Relaxed structures: Mg2Zn2SSe3

In Mg2Zn2SSe3, every Mg atom was replaced by Cd or Hg. Each began in the structure of Mg2Zn2SSe3, and the atoms and the lattice relaxed within its symmetry.

Mg2Zn2SSe3 (P-421m), relaxed in HSE06 (VASP):
{"group": "P-42_1m", "cell": {"a": 5.736, "c": 11.528}, "sites": [["Mg", "4e", 0.2414, 0.2586, 0.366], ["S", "2c", 0, 0.5, 0.2382], ["Se", "2a", 0, 0, 0], ["Se", "2b", 0, 0, 0.5], ["Se", "2c", 0, 0.5, 0.7608], ["Zn", "4e", 0.2423, 0.7423, 0.1222]]}

Mg2Zn2SSe3 (P-421m), relaxed in PBEsol (GPAW):
{"group": "P-42_1m", "cell": {"a": 5.694, "c": 11.493}, "sites": [["Mg", "4e", 0.2412, 0.2588, 0.3643], ["S", "2c", 0, 0.5, 0.2347], ["Se", "2a", 0, 0, 0], ["Se", "2b", 0, 0, 0.5], ["Se", "2c", 0, 0.5, 0.7641], ["Zn", "4e", 0.2421, 0.7421, 0.1208]]}

Mg2Zn2SSe3 (P-421m), relaxed in r2SCAN (VASP):
{"group": "P-42_1m", "cell": {"a": 5.719, "c": 11.501}, "sites": [["Mg", "4e", 0.2415, 0.2585, 0.3654], ["S", "2c", 0, 0.5, 0.237], ["Se", "2a", 0, 0, 0], ["Se", "2b", 0, 0, 0.5], ["Se", "2c", 0, 0.5, 0.7619], ["Zn", "4e", 0.2424, 0.7423, 0.1217]]}

Mg2Zn2SSe3 (P-421m), relaxed in LDA (VASP):
{"group": "P-42_1m", "cell": {"a": 5.637, "c": 11.392}, "sites": [["Mg", "4e", 0.2411, 0.2589, 0.3643], ["S", "2c", 0, 0.5, 0.2345], ["Se", "2a", 0, 0, 0], ["Se", "2b", 0, 0, 0.5], ["Se", "2c", 0, 0.5, 0.7641], ["Zn", "4e", 0.2421, 0.7421, 0.1207]]}

Mg2Zn2SSe3 (P-421m), relaxed in MS-B86bl (VASP):
{"group": "P-42_1m", "cell": {"a": 5.783, "c": 11.607}, "sites": [["Mg", "4e", 0.2407, 0.2593, 0.3651], ["S", "2c", 0, 0.5, 0.2362], ["Se", "2a", 0, 0, 0], ["Se", "2b", 0, 0, 0.5], ["Se", "2c", 0, 0.5, 0.7621], ["Zn", "4e", 0.2436, 0.7436, 0.1217]]}

Zn2Cd2SSe3 (P-421m), relaxed in PBEsol (GPAW):
{"group": "P-42_1m", "cell": {"a": 5.756, "c": 11.683}, "sites": [["Cd", "4e", 0.2429, 0.2571, 0.3608], ["S", "2c", 0, 0.5, 0.227], ["Se", "2a", 0, 0, 0], ["Se", "2b", 0, 0, 0.5], ["Se", "2c", 0, 0.5, 0.7728], ["Zn", "4e", 0.241, 0.741, 0.1171]]}

Zn2Cd2SSe3 (P-421m), relaxed in r2SCAN (VASP):
{"group": "P-42_1m", "cell": {"a": 5.798, "c": 11.802}, "sites": [["Cd", "4e", 0.2422, 0.2578, 0.3603], ["S", "2c", 0, 0.5, 0.225], ["Se", "2a", 0, 0, 0], ["Se", "2b", 0, 0, 0.5], ["Se", "2c", 0, 0.5, 0.7732], ["Zn", "4e", 0.2422, 0.7422, 0.1164]]}

Zn2Hg2SSe3 (P-421m), relaxed in PBEsol (GPAW):
{"group": "P-42_1m", "cell": {"a": 5.778, "c": 11.813}, "sites": [["Hg", "4e", 0.2443, 0.2557, 0.3588], ["S", "2c", 0, 0.5, 0.2233], ["Se", "2a", 0, 0, 0], ["Se", "2b", 0, 0, 0.5], ["Se", "2c", 0, 0.5, 0.7776], ["Zn", "4e", 0.2399, 0.7399, 0.1153]]}

Zn2Hg2SSe3 (P-421m), relaxed in r2SCAN (VASP):
{"group": "P-42_1m", "cell": {"a": 5.81, "c": 11.903}, "sites": [["Hg", "4e", 0.2427, 0.2573, 0.3588], ["S", "2c", 0, 0.5, 0.222], ["Se", "2a", 0, 0, 0], ["Se", "2b", 0, 0, 0.5], ["Se", "2c", 0, 0.5, 0.7765], ["Zn", "4e", 0.2418, 0.7418, 0.1154]]}

Zn2Hg2SSe3 (P-421m), relaxed in LDA (VASP):
{"group": "P-42_1m", "cell": {"a": 5.719, "c": 11.709}, "sites": [["Hg", "4e", 0.2434, 0.2566, 0.3586], ["S", "2c", 0, 0.5, 0.2229], ["Se", "2a", 0, 0, 0], ["Se", "2b", 0, 0, 0.5], ["Se", "2c", 0, 0.5, 0.7773], ["Zn", "4e", 0.2404, 0.7404, 0.1154]]}

Zn2Cd2SSe3 (P-421m), held on the lattice of Mg2Zn2SSe3, relaxed in HSE06 (VASP):
{"group": "P-42_1m", "cell": {"a": 5.736, "c": 11.528}, "sites": [["Cd", "4e", 0.2431, 0.2569, 0.3606], ["S", "2c", 0, 0.5, 0.2267], ["Se", "2a", 0, 0, 0], ["Se", "2b", 0, 0, 0.5], ["Se", "2c", 0, 0.5, 0.7732], ["Zn", "4e", 0.2413, 0.7413, 0.1168]]}

Zn2Cd2SSe3 (P-421m), held on the lattice of Mg2Zn2SSe3, relaxed in PBEsol (GPAW):
{"group": "P-42_1m", "cell": {"a": 5.694, "c": 11.493}, "sites": [["Cd", "4e", 0.2424, 0.2576, 0.3605], ["S", "2c", 0, 0.5, 0.2264], ["Se", "2a", 0, 0, 0], ["Se", "2b", 0, 0, 0.5], ["Se", "2c", 0, 0.5, 0.7731], ["Zn", "4e", 0.2413, 0.7413, 0.117]]}

Zn2Cd2SSe3 (P-421m), held on the lattice of Mg2Zn2SSe3, relaxed in r2SCAN (VASP):
{"group": "P-42_1m", "cell": {"a": 5.719, "c": 11.501}, "sites": [["Cd", "4e", 0.2418, 0.2582, 0.3598], ["S", "2c", 0, 0.5, 0.2242], ["Se", "2a", 0, 0, 0], ["Se", "2b", 0, 0, 0.5], ["Se", "2c", 0, 0.5, 0.7739], ["Zn", "4e", 0.2422, 0.7422, 0.1162]]}
